Relaxed structures: LuAgO2

In LuAgO2, every Lu atom was replaced by Sc, Y or In. Each began in the structure of LuAgO2, and the atoms and the lattice relaxed within its symmetry.

LuAgO2 (P63/mmc), relaxed in r2SCAN-L (VASP):
{"group": "P6_3/mmc", "cell": {"a": 3.414, "c": 12.525}, "sites": [["Ag", "2c", "1/3", "2/3", 0.25], ["Lu", "2a", 0, 0, 0], ["O", "4f", "1/3", "2/3", 0.084]]}

ScAgO2 (P63/mmc), relaxed in HSE06 (VASP):
{"group": "P6_3/mmc", "cell": {"a": 3.224, "c": 12.374}, "sites": [["Ag", "2c", "1/3", "2/3", 0.25], ["O", "4f", "1/3", "2/3", 0.0824], ["Sc", "2a", 0, 0, 0]]}

ScAgO2 (P63/mmc), relaxed in r2SCAN-L (VASP):
{"group": "P6_3/mmc", "cell": {"a": 3.209, "c": 12.46}, "sites": [["Ag", "2c", "1/3", "2/3", 0.25], ["O", "4f", "1/3", "2/3", 0.0825], ["Sc", "2a", 0, 0, 0]]}

YAgO2 (P63/mmc), relaxed in r2SCAN-L (VASP):
{"group": "P6_3/mmc", "cell": {"a": 3.5, "c": 12.465}, "sites": [["Ag", "2c", "1/3", "2/3", 0.25], ["O", "4f", "1/3", "2/3", 0.0839], ["Y", "2a", 0, 0, 0]]}

InAgO2 (P63/mmc), relaxed in HSE06 (VASP):
{"group": "P6_3/mmc", "cell": {"a": 3.299, "c": 12.6}, "sites": [["Ag", "2c", "1/3", "2/3", 0.25], ["In", "2a", 0, 0, 0], ["O", "4f", "1/3", "2/3", 0.0847]]}

InAgO2 (P63/mmc), relaxed in r2SCAN (VASP):
{"group": "P6_3/mmc", "cell": {"a": 3.291, "c": 12.636}, "sites": [["Ag", "2c", "1/3", "2/3", 0.25], ["In", "2a", 0, 0, 0], ["O", "4f", "1/3", "2/3", 0.0852]]}

InAgO2 (P63/mmc), relaxed in r2SCAN-L (VASP):
{"group": "P6_3/mmc", "cell": {"a": 3.306, "c": 12.69}, "sites": [["Ag", "2c", "1/3", "2/3", 0.25], ["In", "2a", 0, 0, 0], ["O", "4f", "1/3", "2/3", 0.0849]]}

ScAgO2 (P63/mmc), held on the lattice of LuAgO2, relaxed in HSE06 (VASP):
{"group": "P6_3/mmc", "cell": {"a": 3.436, "c": 12.452}, "sites": [["Ag", "2c", "1/3", "2/3", 0.25], ["O", "4f", "1/3", "2/3", 0.0791], ["Sc", "2a", 0, 0, 0]]}

ScAgO2 (P63/mmc), held on the lattice of LuAgO2, relaxed in PBEsol (VASP):
{"group": "P6_3/mmc", "cell": {"a": 3.398, "c": 12.329}, "sites": [["Ag", "2c", "1/3", "2/3", 0.25], ["O", "4f", "1/3", "2/3", 0.0798], ["Sc", "2a", 0, 0, 0]]}

ScAgO2 (P63/mmc), held on the lattice of LuAgO2, relaxed in r2SCAN (VASP):
{"group": "P6_3/mmc", "cell": {"a": 3.411, "c": 12.466}, "sites": [["Ag", "2c", "1/3", "2/3", 0.25], ["O", "4f", "1/3", "2/3", 0.0797], ["Sc", "2a", 0, 0, 0]]}

ScAgO2 (P63/mmc), held on the lattice of LuAgO2, relaxed in r2SCAN-L (VASP):
{"group": "P6_3/mmc", "cell": {"a": 3.414, "c": 12.524}, "sites": [["Ag", "2c", "1/3", "2/3", 0.25], ["O", "4f", "1/3", "2/3", 0.0791], ["Sc", "2a", 0, 0, 0]]}
